Relaxed structures from a DFT study of B on Se's site in CdSe (P63mc)

They can include metastable forms and reference structures, such as a clean host or a free molecule. Learned potentials proposed many of the starting structures, and made any amorphous part.

A periodic cell (BCd24Se23, charge -3), relaxed in r2SCAN+rVV10:
48
Lattice="8.6326 0 -7.0431 -4.3163 7.476 -7.0431 4.3163 7.476 7.0431" pbc="T T T"
Cd 4.355 5.054 -10.594
Cd 6.101 8.984 -10.638
Se 4.306 4.959 -7.918
Se 2.093 8.709 -7.944
Se 6.46 8.678 -7.908
Cd 2.149 6.247 -7.051
Cd 4.275 9.937 -7.092
Cd 8.582 9.957 -7.053
Cd 6.488 6.205 -6.985
Cd -2.192 6.268 -7.017
Cd -0.062 9.898 -6.998
Cd 8.605 2.54 -6.572
Se 4.358 2.455 -4.387
B 8.634 2.485 -4.394
Se 2.218 6.235 -4.394
Se -2.129 6.336 -4.381
Se -0.023 9.936 -4.352
Se 4.344 9.962 -4.407
Se 8.667 10.011 -4.396
Se 6.473 13.746 -4.357
Se 6.583 6.192 -4.343
Cd 6.863 1.452 -3.669
Cd 8.739 4.54 -3.645
Cd -0.003 5.04 -3.551
Cd 4.396 4.953 -3.552
Cd 6.513 8.694 -3.561
Cd 2.194 1.276 -3.499
Cd 2.165 8.751 -3.546
Cd 4.349 12.458 -3.543
Se 2.056 1.27 -0.877
Se -0.034 4.933 -0.923
Se 4.289 4.947 -0.875
Se 8.618 4.97 -0.904
Se 2.13 8.693 -0.879
Se 6.456 8.702 -0.888
Se 10.828 8.724 -0.885
Se -0.027 12.464 -0.886
Se 4.284 12.451 -0.874
Cd 2.096 6.169 0.012
Cd 6.474 6.183 -0.005
Cd 10.731 6.235 0.035
Cd 4.291 9.946 -0.003
Cd 8.657 9.916 0.017
Se 2.141 6.251 2.649
Se 4.335 9.995 2.632
Se 6.482 6.242 2.652
Cd 4.3 4.976 3.477
Cd 2.186 8.72 3.536

A periodic cell (BCd24Se23, charge -1), relaxed in r2SCAN+rVV10:
48
Lattice="8.6326 0 -7.0431 -4.3163 7.476 -7.0431 4.3163 7.476 7.0431" pbc="T T T"
Cd 5.95 8.577 -10.847
Cd 2.693 8.969 -10.29
Se 6.411 8.731 -8.087
Se 4.311 4.932 -7.956
Se 2.158 8.726 -7.732
Cd 6.439 6.274 -7.104
Cd 8.56 9.929 -7.098
Cd 4.441 2.453 -6.985
Cd 2.174 6.178 -7.03
Cd -0.06 9.96 -6.979
Cd 4.37 10.016 -6.987
B 8.626 2.565 -4.434
Se -2.139 6.092 -4.448
Se 2.169 6.239 -4.38
Se 6.379 6.347 -4.441
Se 8.667 9.918 -4.423
Se 6.512 13.9 -4.356
Se 4.581 2.436 -4.33
Se -0.242 9.898 -4.335
Se 4.287 10.032 -4.336
Cd 8.323 4.691 -3.772
Cd 2.315 1.256 -3.603
Cd 2.044 8.775 -3.559
Cd 8.571 12.428 -3.588
Cd 0.049 4.932 -3.505
Cd 4.321 4.948 -3.528
Cd 6.476 8.793 -3.462
Cd 4.385 12.562 -3.541
Se 2.173 1.228 -0.958
Se 8.653 4.988 -0.995
Se -0.025 4.973 -0.88
Se 4.283 4.983 -0.857
Se 2.144 8.723 -0.893
Se -0.051 12.449 -0.885
Se 4.318 12.445 -0.885
Se 6.544 8.713 -0.812
Se 11 8.813 -0.79
Cd 2.133 13.693 -0.056
Cd 6.504 6.164 -0.019
Cd 10.747 6.289 0.009
Cd 4.322 9.942 -0.016
Cd 2.107 6.233 0.051
Cd 0.276 2.583 0.372
Se 6.446 6.196 2.645
Se 4.381 9.91 2.634
Se 2.003 6.177 2.705
Cd 4.224 4.96 3.486
Cd 2.214 8.675 3.592

A periodic cell (BCd24Se23, charge -1, atomic moments summing to 1.1 μB), relaxed in r2SCAN+rVV10:
48
Lattice="8.6326 0 -7.0431 -4.3163 7.476 -7.0431 4.3163 7.476 7.0431" pbc="T T T"
Cd 6.218 8.843 -10.896
Cd 4.31 5.02 -10.608
Se 6.435 8.702 -8.091
Se 4.305 4.96 -7.94
Se 2.176 8.729 -7.923
Cd 2.157 6.229 -7.06
Cd 6.476 6.241 -7.083
Cd 8.552 9.934 -7.092
Cd 0.005 9.954 -7.051
Cd 4.357 2.465 -7.029
Cd 4.353 9.944 -7.022
Cd 8.748 2.348 -6.656
Se 4.363 2.516 -4.378
B 8.654 2.548 -4.382
Se -2.117 6.231 -4.387
Se 2.14 6.253 -4.398
Se 6.502 6.269 -4.419
Se -0.022 9.97 -4.401
Se 4.335 10.007 -4.369
Se 8.661 9.981 -4.42
Se 6.518 13.89 -4.359
Cd 4.336 5.035 -3.56
Cd 4.389 12.532 -3.551
Cd 2.192 1.257 -3.527
Cd 6.744 1.576 -3.544
Cd 8.457 4.624 -3.533
Cd 6.509 8.744 -3.507
Cd 2.154 8.75 -3.511
Cd 0.018 4.962 -3.446
Se 2.174 1.204 -0.887
Se 4.284 4.985 -0.891
Se 8.62 4.974 -0.862
Se 2.123 8.677 -0.856
Se 6.485 8.708 -0.855
Se 4.325 12.428 -0.895
Se -0.027 12.454 -0.874
Se -0.023 4.846 -0.8
Se 10.876 8.747 -0.838
Cd 6.456 6.196 0.009
Cd 10.76 6.245 0.031
Cd 4.294 9.934 -0.005
Cd 2.163 13.658 0.01
Cd 2.097 6.17 0.06
Se 4.326 9.951 2.646
Se 2.028 6.153 2.709
Se 6.471 6.232 2.66
Cd 4.269 5 3.502
Cd 2.17 8.666 3.541

A periodic cell (BCd24Se23, charge +1), relaxed in r2SCAN+rVV10:
48
Lattice="8.6326 0 -7.0431 -4.3163 7.476 -7.0431 4.3163 7.476 7.0431" pbc="T T T"
Cd 4.364 5.042 -10.589
Cd 6.301 9.11 -10.503
Cd 1.784 8.456 -10.436
Se 4.249 4.942 -7.949
Se 2.186 8.722 -7.911
Se 6.482 8.719 -7.891
Cd 6.428 6.202 -7.157
Cd 2.118 6.202 -7.062
Cd -2.235 6.338 -7.003
Cd -0.029 9.888 -6.976
Cd 4.366 9.926 -6.974
Cd 8.513 2.704 -6.523
B 9.719 3.247 -4.706
Se 6.392 6.286 -4.483
Se 6.462 13.64 -4.485
Se 4.285 2.498 -4.395
Se 2.254 6.204 -4.431
Se -2.256 6.497 -4.371
Se 0.209 9.735 -4.357
Se 8.705 9.982 -4.384
Se 4.394 10.002 -4.346
Cd -0.065 5.211 -3.73
Cd 6.545 8.755 -3.487
Cd 0.159 12.199 -3.503
Cd 4.259 12.491 -3.498
Cd 2.105 1.321 -3.366
Cd 4.341 4.961 -3.445
Cd 8.339 5.061 -3.387
Cd 2.348 8.628 -3.422
Cd 10.932 9.432 -3.183
Se -0.204 4.879 -1.121
Se 6.453 8.694 -0.864
Se -0.011 12.443 -0.887
Se 4.222 12.497 -0.853
Se 2.006 1.372 -0.757
Se 4.28 4.928 -0.823
Se 8.545 4.959 -0.825
Se 2.151 8.612 -0.779
Se 10.872 8.784 -0.693
Cd 1.94 6.052 -0.244
Cd 10.764 6.204 -0.108
Cd 4.281 9.967 -0.064
Cd 8.593 9.943 -0.003
Cd 0.016 9.951 -0.009
Cd 6.375 6.237 0.077
Se 2.011 4.989 2.297
Se 4.405 10.101 2.574
Se 6.408 6.309 2.709

A periodic cell (BCd24Se23, charge +1, atomic moments summing to 1.1 μB), relaxed in r2SCAN+rVV10:
48
Lattice="8.6326 0 -7.0431 -4.3163 7.476 -7.0431 4.3163 7.476 7.0431" pbc="T T T"
Cd 6.327 9.051 -10.731
Cd 4.308 5.035 -10.582
Cd 1.777 8.48 -10.4
Se 6.433 8.758 -8.04
Se 4.27 4.956 -7.943
Se 2.218 8.709 -7.88
Cd 6.411 6.278 -7.126
Cd 8.594 9.92 -7.077
Cd 2.12 6.186 -7.044
Cd -2.221 6.252 -7.014
Cd 0.005 9.92 -7.013
Cd 4.383 9.976 -6.966
Cd 8.8 2.629 -6.602
B 9.684 3.48 -4.631
Se 6.429 6.3 -4.465
Se 6.45 13.678 -4.5
Se 4.297 2.527 -4.392
Se 2.175 6.192 -4.409
Se -2.26 6.444 -4.378
Se 0.191 9.792 -4.39
Se 8.67 9.98 -4.394
Se 4.373 9.983 -4.337
Cd -0.087 5.139 -3.612
Cd 4.337 5.021 -3.505
Cd 6.532 8.742 -3.455
Cd 0.125 12.255 -3.504
Cd 4.271 12.485 -3.523
Cd 2.109 1.328 -3.445
Cd 8.118 4.647 -3.371
Cd 2.305 8.621 -3.42
Cd 10.867 9.363 -3.156
Se -0.17 4.902 -0.985
Se 4.316 4.936 -0.879
Se -0.03 12.428 -0.878
Se 4.245 12.475 -0.874
Se 2.119 1.277 -0.83
Se 8.527 4.985 -0.812
Se 2.135 8.617 -0.778
Se 6.475 8.718 -0.83
Se 10.954 8.815 -0.633
Cd 2.032 6.058 -0.173
Cd 10.742 6.223 -0.14
Cd 4.275 9.962 -0.059
Cd 8.643 9.952 0.002
Cd 6.383 6.249 0.08
Se 1.986 5.226 2.426
Se 4.343 10.069 2.594
Se 6.413 6.303 2.709

A periodic cell (BCd24Se23, charge +3), relaxed in r2SCAN+rVV10:
48
Lattice="8.6326 0 -7.0431 -4.3163 7.476 -7.0431 4.3163 7.476 7.0431" pbc="T T T"
B 4.382 7.762 -12.036
Se 2.73 6.72 -11.614
Se 6.519 8.688 -7.898
Se 4.316 5.028 -7.844
Se 2.132 8.709 -7.84
Cd 4.338 9.949 -7.156
Cd 6.561 6.163 -7.087
Cd 2.148 6.205 -6.98
Cd 8.666 2.058 -6.447
Se -2.623 6.677 -4.601
Se 4.238 2.69 -4.497
Se 4.356 9.958 -4.509
Se 0.183 10.162 -4.473
Se 6.409 6.315 -4.449
Se 8.638 9.986 -4.416
Se 1.978 6.254 -4.338
Cd 2.118 1.368 -3.613
Cd 4.256 5.153 -3.502
Cd 2.224 8.741 -3.511
Cd 6.487 8.79 -3.507
Cd -1.595 8.759 -3.353
Cd 3.907 12.236 -3.434
Cd 8.653 12.333 -3.367
Cd 5.93 1.252 -3.293
Cd 8.593 5.598 -3.321
Cd 0.452 4.613 -3.012
Se 2.137 1.392 -0.99
Se 4.273 5.041 -0.888
Se 2.095 8.679 -0.891
Se 6.437 8.747 -0.894
Se 10.831 8.862 -0.922
Se 0.01 12.495 -0.854
Se 4.332 12.465 -0.896
Se 8.617 5.007 -0.806
Se 0.013 4.63 -0.475
Cd 10.782 6.36 -0.251
Cd 2.198 13.845 -0.292
Cd 4.272 2.554 -0.059
Cd 4.248 9.947 -0.079
Cd 8.62 9.951 -0.095
Cd 2.086 6.2 0.015
Cd 6.41 6.269 -0.033
Cd 0.02 10.013 0.006
Se 6.491 6.353 2.602
Se 4.263 10.047 2.555
Se 2.187 6.284 2.654
Cd 2.187 8.788 3.511
Cd 4.345 5.125 3.575

A periodic cell (BCd24Se23, charge -2, atomic moments summing to 0.6 μB), relaxed in r2SCAN+rVV10:
48
Lattice="8.6326 0 -7.0431 -4.3163 7.476 -7.0431 4.3163 7.476 7.0431" pbc="T T T"
Cd 6.294 9.078 -10.776
Cd 4.36 5.108 -10.593
Se 2.15 8.732 -8.05
Se 6.461 8.677 -7.993
Se 4.315 4.986 -7.922
Cd 2.152 6.275 -7.084
Cd 0.003 9.916 -7.068
Cd 8.558 9.95 -7.056
Cd -2.154 6.229 -6.996
Cd 6.515 6.214 -7.009
Cd 4.304 9.89 -7.037
Cd 6.448 13.701 -6.984
Cd 8.527 2.28 -6.59
Se 4.27 2.539 -4.417
B 8.705 2.514 -4.381
Se 6.605 6.197 -4.355
Se 2.157 6.258 -4.411
Se -2.097 6.363 -4.355
Se 0.091 9.999 -4.411
Se 4.356 9.978 -4.373
Se 8.662 10.05 -4.397
Se 6.505 13.879 -4.344
Cd 6.728 1.665 -3.799
Cd 4.368 5.05 -3.577
Cd 6.535 8.703 -3.555
Cd 4.394 12.507 -3.559
Cd 2.162 1.268 -3.471
Cd -0.012 5.012 -3.462
Cd 2.195 8.735 -3.478
Cd 8.646 4.508 -3.412
Se 4.271 4.968 -0.9
Se 6.445 8.7 -0.89
Se 10.771 8.689 -0.924
Se 4.308 12.443 -0.89
Se -0.012 12.463 -0.87
Se 2.093 1.248 -0.845
Se -0.043 4.8 -0.821
Se 8.606 4.959 -0.774
Se 2.113 8.655 -0.828
Cd 6.423 6.202 0.014
Cd 4.282 9.943 -0.01
Cd 8.626 9.945 -0.024
Cd 2.064 6.119 0.052
Se 4.327 9.994 2.635
Se 2.066 6.176 2.696
Se 6.49 6.257 2.666
Cd 4.299 5.021 3.499
Cd 2.171 8.695 3.471

A periodic cell (BCd24Se23, atomic moments summing to 0.6 μB), relaxed in r2SCAN+rVV10:
48
Lattice="8.6326 0 -7.0431 -4.3163 7.476 -7.0431 4.3163 7.476 7.0431" pbc="T T T"
Cd 4.19 5.114 -10.617
Se 4.243 4.961 -7.964
Se 2.222 8.703 -7.969
Se 6.421 8.755 -8.025
Cd 2.108 6.229 -7.06
Cd 6.368 6.29 -7.085
Cd 8.597 9.92 -7.097
Cd 4.282 2.5 -6.988
Cd 0.046 9.899 -7.038
Cd 4.319 9.987 -6.963
Cd 8.695 2.558 -6.592
B 9.741 3.257 -4.631
Se 4.268 2.502 -4.356
Se -2.239 6.342 -4.383
Se 2.172 6.276 -4.408
Se 6.427 6.296 -4.433
Se 0.293 9.767 -4.404
Se 8.657 10.045 -4.406
Se 6.455 14.005 -4.44
Se 4.447 10.093 -4.319
Cd -2.196 8.933 -3.713
Cd 6.674 1.631 -3.571
Cd -0.032 5.132 -3.575
Cd 7.853 4.231 -3.527
Cd 4.292 5.012 -3.527
Cd 6.559 8.739 -3.453
Cd 0.03 12.211 -3.528
Cd 4.336 12.64 -3.528
Cd 2.141 1.255 -3.415
Cd 2.422 8.693 -3.364
Cd 10.86 9.458 -3.161
Se -0.21 4.881 -0.949
Se 4.281 4.938 -0.865
Se 8.534 4.959 -0.942
Se -0.059 12.439 -0.884
Se 4.248 12.459 -0.874
Se 2.111 1.273 -0.802
Se 6.467 8.687 -0.823
Se 2.146 8.562 -0.72
Se 10.879 8.784 -0.67
Cd 1.992 5.983 -0.058
Cd 10.681 6.174 -0.055
Cd 4.284 9.947 -0.031
Cd 2.09 13.715 0.013
Cd 6.433 6.182 0.053
Se 1.805 5.109 2.544
Se 4.389 10.063 2.623
Se 6.358 6.257 2.699

A periodic cell (BCd24Se23, atomic moments summing to 1.7 μB), relaxed in r2SCAN+rVV10:
48
Lattice="8.6326 0 -7.0431 -4.3163 7.476 -7.0431 4.3163 7.476 7.0431" pbc="T T T"
Cd 6.267 8.869 -10.65
Se 2.168 8.725 -7.97
Se 6.433 8.719 -7.974
Se 4.29 4.951 -7.934
Cd 2.151 6.234 -7.062
Cd 6.442 6.219 -7.07
Cd 8.595 9.955 -7.067
Cd 4.308 2.467 -7.001
Cd -2.168 6.22 -7.007
Cd 4.304 9.95 -6.994
Cd 8.613 2.485 -6.744
Se 4.383 2.472 -4.356
B 8.64 2.496 -4.386
Se 2.159 6.244 -4.404
Se 6.538 6.196 -4.417
Se -2.151 6.295 -4.357
Se -0.049 9.973 -4.411
Se 4.328 9.983 -4.358
Se 8.653 9.965 -4.406
Se 6.501 13.781 -4.414
Cd 6.724 1.383 -3.607
Cd 8.659 4.735 -3.62
Cd 4.341 4.998 -3.557
Cd 8.638 12.473 -3.553
Cd 2.175 1.265 -3.472
Cd 0.006 4.992 -3.487
Cd 2.131 8.74 -3.522
Cd 6.507 8.698 -3.517
Cd 10.809 8.713 -3.489
Cd 4.355 12.501 -3.515
Se 8.619 4.936 -0.938
Se 4.298 4.974 -0.898
Se 2.129 8.7 -0.872
Se 6.469 8.704 -0.87
Se -0.006 12.454 -0.883
Se 4.301 12.451 -0.867
Se 2.097 1.256 -0.817
Se -0.02 4.923 -0.826
Se 10.819 8.737 -0.827
Cd 4.31 2.471 -0.028
Cd 2.137 6.204 0.014
Cd 6.47 6.194 -0.025
Cd 10.756 6.208 -0.029
Cd 4.296 9.944 -0.005
Se 6.501 6.255 2.635
Se 4.33 9.971 2.649
Se 2.144 6.199 2.666
Cd 4.347 4.992 3.505

A periodic cell (BCd24Se23, charge +2, atomic moments summing to 0.6 μB), relaxed in r2SCAN+rVV10:
48
Lattice="8.6326 0 -7.0431 -4.3163 7.476 -7.0431 4.3163 7.476 7.0431" pbc="T T T"
Cd 6.372 8.943 -10.681
Cd 4.298 4.996 -10.555
Cd 1.704 8.421 -10.385
Se 6.456 8.767 -8.031
Se 4.252 4.95 -7.923
Se 2.209 8.683 -7.884
Cd 6.398 6.275 -7.193
Cd 4.301 2.486 -7.006
Cd -2.193 6.235 -6.998
Cd 2.109 6.173 -7.014
Cd 0.026 9.918 -7.045
Cd 4.364 9.941 -7.016
Cd 8.606 9.932 -7.048
Cd 8.756 2.571 -6.665
B 9.886 3.32 -4.782
Se 6.345 6.339 -4.515
Se 6.452 13.642 -4.473
Se 4.272 2.515 -4.367
Se 2.184 6.176 -4.384
Se -2.261 6.381 -4.365
Se 0.165 9.81 -4.415
Se 8.64 9.945 -4.382
Se 4.308 10.005 -4.389
Cd -0.075 5.1 -3.619
Cd 4.329 4.985 -3.456
Cd 6.444 8.794 -3.467
Cd 4.258 12.48 -3.508
Cd 2.08 1.324 -3.423
Cd 2.278 8.616 -3.447
Cd 0.205 12.225 -3.426
Cd 8.329 5.339 -3.312
Cd 10.845 9.393 -3.147
Se -0.179 4.878 -0.981
Se 4.254 12.458 -0.87
Se 2.13 1.262 -0.807
Se 4.313 4.952 -0.833
Se 8.557 4.997 -0.801
Se 2.132 8.654 -0.801
Se 6.477 8.716 -0.849
Se -0.026 12.437 -0.843
Se 10.914 8.811 -0.631
Cd 2.007 6.1 -0.312
Cd 10.766 6.235 -0.08
Cd 4.289 9.952 -0.051
Cd 6.389 6.27 0.09
Se 1.985 5.096 2.372
Se 4.324 10.04 2.595
Se 6.409 6.306 2.712

A periodic cell (BCd24Se23, charge +3), relaxed in r2SCAN+rVV10:
48
Lattice="8.6326 0 -7.0431 -4.3163 7.476 -7.0431 4.3163 7.476 7.0431" pbc="T T T"
Cd 2.008 8.485 -10.381
Se 4.242 4.994 -7.981
Se 6.5 8.76 -7.935
Se 2.247 8.651 -7.845
Cd 6.381 6.252 -7.224
Cd 0.1 9.944 -7.08
Cd 6.514 13.578 -7.083
Cd 2.098 6.143 -7.001
Cd 4.358 10 -7.002
Se 5.375 3.094 -4.596
Se 5.954 6.351 -4.552
Se 0.116 9.986 -4.452
Se 6.438 13.677 -4.454
B 6.74 4.533 -4.371
Se -2.259 6.18 -4.406
Se 1.872 6.257 -4.394
Se 4.461 9.873 -4.384
Se 8.694 9.92 -4.406
Cd 8.776 4.787 -3.616
Cd 8.543 12.404 -3.551
Cd 2.274 8.733 -3.521
Cd 4.371 12.332 -3.487
Cd 0.102 12.424 -3.473
Cd -0.162 4.924 -3.411
Cd 3.864 5.051 -3.358
Cd -1.591 8.43 -3.38
Cd 6.629 8.737 -3.369
Se 8.702 4.93 -0.957
Se 10.825 8.6 -0.894
Se 2.205 8.652 -0.886
Se 0.049 12.386 -0.859
Se 4.314 12.376 -0.873
Se 2.247 1.181 -0.835
Se 0.001 5.026 -0.759
Se 4.337 4.95 -0.835
Se 6.572 8.704 -0.745
Cd 0.02 2.474 -0.527
Cd 8.762 10.012 -0.176
Cd 6.566 6.164 -0.092
Cd 0.078 9.902 0.005
Cd 4.334 9.897 -0.009
Cd 2.186 13.6 0.008
Cd 2.229 6.222 0.086
Se 6.582 6.109 2.563
Se 2.236 6.137 2.703
Se 4.354 9.949 2.663
Cd 2.178 8.65 3.489
Cd 6.112 8.36 3.661

A periodic cell (BCd24Se23, charge +2, atomic moments summing to 0.6 μB), relaxed in r2SCAN+rVV10:
48
Lattice="8.6326 0 -7.0431 -4.3163 7.476 -7.0431 4.3163 7.476 7.0431" pbc="T T T"
Cd 1.684 8.421 -10.291
Se 6.426 8.775 -8.291
Se 4.259 4.96 -7.828
Se 2.246 8.67 -7.804
Cd 6.368 6.387 -7.184
Cd 4.45 9.942 -7.076
Cd 8.507 9.917 -7.131
Cd 8.249 2.603 -6.952
Cd 2.12 6.173 -6.892
Cd 0.308 10.107 -6.801
Se 6.435 6.291 -4.492
Se 8.579 9.922 -4.462
Se 4.345 9.987 -4.447
Se 6.559 13.678 -4.378
Se 4.31 2.562 -4.302
Se 2.196 6.25 -4.274
Se -2.139 6.103 -4.219
Se 0.153 10.05 -4.215
Cd -2.156 8.748 -3.961
Cd 2.124 1.312 -3.488
Cd 6.445 8.753 -3.471
Cd 10.754 8.769 -3.548
Cd 4.393 12.423 -3.493
Cd 4.378 5.063 -3.41
Cd 2.282 8.73 -3.398
Cd 8.636 12.333 -3.408
Cd 0.104 12.531 -3.359
Cd 0.091 5.012 -3.35
Cd 8.619 5.627 -3.315
Se 10.611 8.712 -0.881
Se 4.3 4.996 -0.788
Se 8.556 4.987 -0.817
Se 2.127 8.724 -0.774
Se 6.405 8.684 -0.831
Se 4.358 12.384 -0.845
Se -0.055 12.48 -0.753
Se -0.065 5.04 -0.721
Se 2.48 1.063 -0.635
Cd 10.718 6.248 0.032
Cd 2.139 6.235 0.068
Cd 6.427 6.248 0.149
Cd 4.288 9.924 0.114
Cd 8.496 9.959 0.08
Cd 2.193 13.337 0.234
B 1.463 1.629 0.89
Se 2.262 6.239 2.708
Se 6.56 6.292 2.789
Se 4.309 10.02 2.772

A periodic cell (BCd48Se47, charge +1, atomic moments summing to 1.1 μB), relaxed in r2SCAN+rVV10:
96
Lattice="0 0 14.0861 12.9489 7.476 0 0 14.9521 0" pbc="T T T"
Cd 2.145 13.757 0.035
Cd 0.233 2.713 0.388
B 1.081 3.603 2.389
Se 1.985 5.397 2.453
Se 6.44 6.296 2.624
Se 4.298 10.039 2.608
Se 8.601 10.001 2.607
Se 6.418 13.651 2.596
Se 10.673 13.733 2.622
Se 4.511 17.316 2.581
Se 8.672 17.43 2.624
Se 12.929 17.467 2.596
Se 10.78 21.116 2.597
Se 2.05 13.947 2.675
Cd 2.026 1.657 3.298
Cd 4.436 4.821 3.46
Cd 8.569 4.958 3.485
Cd 4.18 12.594 3.487
Cd 6.425 8.784 3.553
Cd 2.144 9.059 3.627
Cd 0.025 12.495 3.554
Cd 8.542 12.475 3.562
Cd 6.602 16.088 3.561
Cd 10.812 16.207 3.564
Cd 10.324 8.438 3.705
Cd 12.421 12.142 3.693
Se 2.136 1.26 5.978
Se 4.324 4.951 6.096
Se 8.631 5.005 6.134
Se 4.26 12.438 6.129
Se 2.157 8.645 6.178
Se 6.479 8.73 6.188
Se 10.82 8.715 6.215
Se 8.593 12.418 6.188
Se 12.838 12.437 6.244
Se 6.494 16.166 6.188
Se 10.797 16.202 6.188
Se 12.93 19.904 6.191
Cd 2.151 6.118 6.981
Cd 6.456 6.215 7.018
Cd 6.42 13.665 7.044
Cd 2.131 13.757 6.992
Cd 4.282 17.397 6.973
Cd 8.63 17.472 7.033
Cd 0.088 2.458 7.078
Cd 0.014 9.938 7.088
Cd 8.645 9.943 7.13
Cd 4.305 9.961 7.056
Cd 10.685 13.734 7.103
Cd 10.781 21.159 7.114
Se 2.164 6.205 9.629
Se 2.144 13.745 9.643
Se 4.319 17.411 9.624
Se 0.015 2.461 9.694
Se 6.465 6.226 9.658
Se 0.033 9.946 9.724
Se 4.302 9.957 9.696
Se 6.462 13.662 9.684
Se 10.746 13.725 9.725
Se 8.651 17.467 9.674
Se 10.788 6.27 9.755
Se 8.69 9.923 9.767
Cd 4.321 4.942 10.506
Cd 6.471 8.712 10.537
Cd 0.015 12.464 10.537
Cd 4.268 12.468 10.545
Cd 12.929 12.451 10.464
Cd 6.493 16.179 10.487
Cd 8.616 4.994 10.571
Cd 2.177 8.665 10.593
Cd 8.61 12.431 10.595
Cd 2.18 16.209 10.613
Cd 10.79 16.219 10.582
Cd 10.863 8.74 10.746
Se 12.877 12.475 13.102
Se 6.54 16.197 13.135
Se 2.161 1.298 13.245
Se 4.351 4.962 13.154
Se 8.647 5.039 13.218
Se 6.512 8.744 13.191
Se 8.621 12.447 13.233
Se 0.025 12.476 13.192
Se 4.276 12.488 13.198
Se 10.808 16.229 13.224
Se 2.205 8.672 13.254
Se 11.038 8.854 13.406
Cd 2.131 6.136 13.927
Cd 10.825 6.297 14.015
Cd 8.719 9.931 14.019
Cd 0.046 9.98 14.011
Cd 4.355 9.998 14.031
Cd 6.458 13.723 14.031
Cd 10.777 13.728 14.042
Cd 4.389 17.417 14.036
Cd 6.459 6.256 14.054
Cd 8.644 17.487 14.061

A periodic cell (BCd48Se47, charge -1, atomic moments summing to 1.1 μB), relaxed in r2SCAN+rVV10:
96
Lattice="0 0 14.0861 12.9489 7.476 0 0 14.9521 0" pbc="T T T"
Cd 6.476 6.209 0.021
Cd 4.347 9.932 0.026
Cd 8.719 9.94 0.037
Cd 0.013 9.966 0.022
Cd 10.856 13.639 0.035
Cd 8.679 17.431 0.025
Cd 2.101 6.183 0.074
Cd 10.802 6.3 0.064
Cd 0.24 2.361 0.374
Se 4.31 2.494 2.63
B 12.928 9.971 2.633
Se 2.162 13.722 2.63
Se 6.432 13.737 2.636
Se 1.96 6.111 2.715
Se 6.442 6.224 2.669
Se 10.805 6.462 2.703
Se 4.271 9.935 2.674
Se 8.616 9.974 2.681
Se 10.786 13.713 2.68
Se 8.659 17.499 2.672
Se 12.943 17.479 2.669
Cd 1.918 1.393 3.132
Cd 4.225 5.004 3.475
Cd 8.698 5.085 3.493
Cd 2.107 8.627 3.508
Cd 6.461 8.72 3.545
Cd 11.013 9.139 3.547
Cd 12.708 12.054 3.548
Cd 4.294 12.449 3.531
Cd 8.593 12.486 3.481
Cd 6.482 16.239 3.516
Cd 10.8 16.206 3.55
Cd 12.897 20.011 3.471
Se 2.112 1.273 5.937
Se 4.314 5.002 6.142
Se 12.937 19.929 6.14
Se 8.638 5.001 6.158
Se 2.151 8.715 6.17
Se 6.476 8.732 6.2
Se 10.778 8.737 6.185
Se 4.299 12.464 6.179
Se 8.627 12.464 6.155
Se 12.93 12.455 6.187
Se 6.463 16.216 6.167
Se 10.783 16.191 6.203
Cd 4.229 2.479 6.944
Cd 2.127 13.791 6.945
Cd 0.025 2.471 7.033
Cd 2.148 6.217 7.043
Cd 10.802 6.243 7.042
Cd 6.473 13.713 7.021
Cd 8.623 17.466 7.044
Cd 6.474 6.225 7.052
Cd 0.002 9.973 7.056
Cd 4.303 9.966 7.058
Cd 8.642 9.983 7.08
Cd 10.784 13.689 7.081
Se 4.328 2.503 9.613
Se 2.163 13.704 9.614
Se 0.029 2.482 9.677
Se 2.151 6.221 9.702
Se 6.486 6.222 9.709
Se 10.804 6.254 9.703
Se 0.017 9.978 9.711
Se 4.324 9.95 9.711
Se 8.662 9.966 9.734
Se 6.492 13.708 9.679
Se 10.817 13.693 9.732
Se 8.658 17.458 9.7
Cd 4.314 12.468 10.531
Cd 2.192 16.188 10.524
Cd 6.474 16.214 10.533
Cd 0.022 4.947 10.637
Cd 4.313 4.974 10.576
Cd 8.658 4.999 10.6
Cd 2.161 8.706 10.604
Cd 6.494 8.719 10.596
Cd 10.839 8.738 10.639
Cd 0.015 12.484 10.579
Cd 8.64 12.465 10.601
Cd 10.807 16.196 10.59
Se 4.301 4.991 13.224
Se 6.528 8.711 13.244
Se 4.342 12.414 13.184
Se 8.652 12.445 13.245
Se 2.248 16.145 13.155
Se 10.824 16.149 13.238
Se 6.526 16.197 13.186
Se 12.935 19.937 13.227
Se 0.019 4.827 13.274
Se 2.17 8.683 13.254
Se 10.937 8.786 13.277
Se 8.67 19.941 13.251
Cd 2.189 13.664 14.077
Cd 6.48 13.7 14.073
Cd 4.366 17.437 14.08
